Relaxed structures: CeAu4Si2

Biaxial strain was applied to CeAu4Si2 in the (100) plane. Positive strain is tensile. Indices refer to the conventional cell of the ordered crystal (Cmmm). The atoms and the rest of the lattice relaxed, so that the only stress is the imposed one.

CeAu4Si2 (Cmmm), spin-polarized, relaxed in PBE (GPAW):
{"group": "Cmmm", "cell": {"a": 4.379, "b": 13.966, "c": 4.369}, "sites": [["Au", "4i", 0, 0.3257, 0], ["Au", "4j", 0, 0.1739, 0.5], ["Ce", "2a", 0, 0, 0], ["Si", "4j", 0, 0.416, 0.5]]}

CeAu4Si2 (Cmmm), -3% biaxial strain in the (100) plane, spin-polarized, relaxed in PBE (GPAW):
{"group": "Cmmm", "cell": {"a": 4.521, "b": 13.546, "c": 4.239}, "sites": [["Au", "4i", 0, 0.3228, 0], ["Au", "4j", 0, 0.1717, 0.5], ["Ce", "2a", 0, 0, 0], ["Si", "4j", 0, 0.4149, 0.5]]}

CeAu4Si2 (Cmmm), -1.5% biaxial strain in the (100) plane, spin-polarized, relaxed in PBE (GPAW):
{"group": "Cmmm", "cell": {"a": 4.449, "b": 13.756, "c": 4.304}, "sites": [["Au", "4i", 0, 0.3243, 0], ["Au", "4j", 0, 0.1729, 0.5], ["Ce", "2a", 0, 0, 0], ["Si", "4j", 0, 0.4154, 0.5]]}

CeAu4Si2 (Cmmm), +1.5% biaxial strain in the (100) plane, spin-polarized, relaxed in PBE (GPAW):
{"group": "Cmmm", "cell": {"a": 4.311, "b": 14.175, "c": 4.435}, "sites": [["Au", "4i", 0, 0.3269, 0], ["Au", "4j", 0, 0.1748, 0.5], ["Ce", "2a", 0, 0, 0], ["Si", "4j", 0, 0.4166, 0.5]]}

CeAu4Si2 (Cmmm), +3% biaxial strain in the (100) plane, spin-polarized, relaxed in PBE (GPAW):
{"group": "Cmmm", "cell": {"a": 4.246, "b": 14.384, "c": 4.501}, "sites": [["Au", "4i", 0, 0.3283, 0], ["Au", "4j", 0, 0.1756, 0.5], ["Ce", "2a", 0, 0, 0], ["Si", "4j", 0, 0.4173, 0.5]]}

CeAu4Si2 (Cmmm), +3% biaxial strain in the (100) plane, other dimensions held, spin-polarized, relaxed in PBE (GPAW):
{"group": "Cmmm", "cell": {"a": 4.379, "b": 14.384, "c": 4.501}, "sites": [["Au", "4i", 0, 0.3283, 0], ["Au", "4j", 0, 0.1737, 0.5], ["Ce", "2a", 0, 0, 0], ["Si", "4j", 0, 0.416, 0.5]]}
